Computed properties of FeCo3N4 (P-43m)

FeCo3N4 was modelled from CoN (F-43m) by replacing 25% of the Co by Fe in an ordered pattern.

r2SCAN: meta-GGA DFT (VASP), gave the structure
PBEsol: plane-wave DFT (Quantum ESPRESSO), relaxed for itself

Computing times, on virtual CPUs of a shared Intel Xeon server
Method | k-points | One run
r2SCAN (VASP) | 9×9×9 | not given
r2SCAN (GPAW) | 9×9×9 | 4.3 min on 2 CPUs
PBEsol (Quantum ESPRESSO) | 9×9×9 | not given
rSCAN (VASP) | 9×9×9 | not given
TM (VASP) | 9×9×9 | not given
RPA@r2SCAN (VASP) | n/a | not given
PBEsol+DMFT (w2dynamics) | 16×16×16 | not given
One run is the wall time to compute the 8-atom cell from scratch, at fixed geometry with those k-points, plus any analysis of its bands, orbitals and charges, which differs between methods. The RPA's time for a cell covers about twenty starts of its program, on the primitive cell and several k-meshes, which count as one run. DMFT's k-points and times are for primitive cells, which can have fewer atoms, and one run covers its bands and all the iterations of its loop.

A machine-learned potential finds that this structure, once disturbed, distorts and gains at least 9 meV per atom. The properties listed below are for a state with no moment on Co or Fe. The density of states is a broadened average over interpolated bands, and can be 20% or more from the value at the Fermi level itself.

The crystal is cubic (P-43m). Its primitive cell in JSON:
{"lattice_angstrom": [[0.0, 0.0, -4.2166], [0.0, -4.2166, 0.0], [-4.2166, 0.0, 0.0]], "species": ["N", "N", "N", "N", "Fe", "Co", "Co", "Co"], "fractional": [[0.2467, 0.2467, 0.2467], [0.2467, 0.7533, 0.7533], [0.7533, 0.2467, 0.7533], [0.7533, 0.7533, 0.2467], [0.0, 0.0, 0.0], [0.0, 0.5, 0.5], [0.5, 0.0, 0.5], [0.5, 0.5, 0.0]]}

At 0 K, the machine-learned potential PET-OMat-S finds it unstable, with imaginary vibration in a supercell of 64 atoms (down to 126i cm⁻¹). In r2SCAN it is unstable against its elements. The RPA's numerical error is about 5 meV per atom in a crystal with a clear gap and 15 in one without, or at times three times that, so it doesn't resolve smaller differences. Its formation energies count from magnetic elements whose own energies can be 0.1 to 0.2 eV per atom off. In RPA@r2SCAN (VASP), at the r2SCAN geometry, this crystal's formation energy from the elements is 0.268 eV/atom.

Formation energy (eV/atom): r2SCAN gives 0.034, PBEsol gives −0.124
Volume per atom (Å³): r2SCAN gives 9.37, PBEsol gives 9.20
Density of states within 0.4 eV of E_F (states/eV per atom): r2SCAN gives 0.66, PBEsol gives 0.65

It has no band gap in r2SCAN, and the states at the Fermi level are mainly Co d. In GPAW, r2SCAN gives a formation energy of 0.107 eV/atom. LDA in the program VASP disagrees on the formation energy, giving −0.360 eV/atom. RPA@r2SCAN in the program VASP disagrees on the formation energy, giving 0.268 eV/atom. The hybrid HSE06 in the program VASP has no result, as it failed a test of convergence. Dynamical mean-field theory (PBEsol+DMFT in w2dynamics; U = 8.1 eV and J = 0.88 eV on Co d; U = 7.2 eV and J = 0.82 eV on Fe d; a static U of 6 eV on N p) describes the paramagnet at 600 K. Such results depend on U and J, and some true Mott insulators stay metals. The paramagnet is a Fermi liquid. It has a mass enhancement of 1.5 and no large unscreened d moment.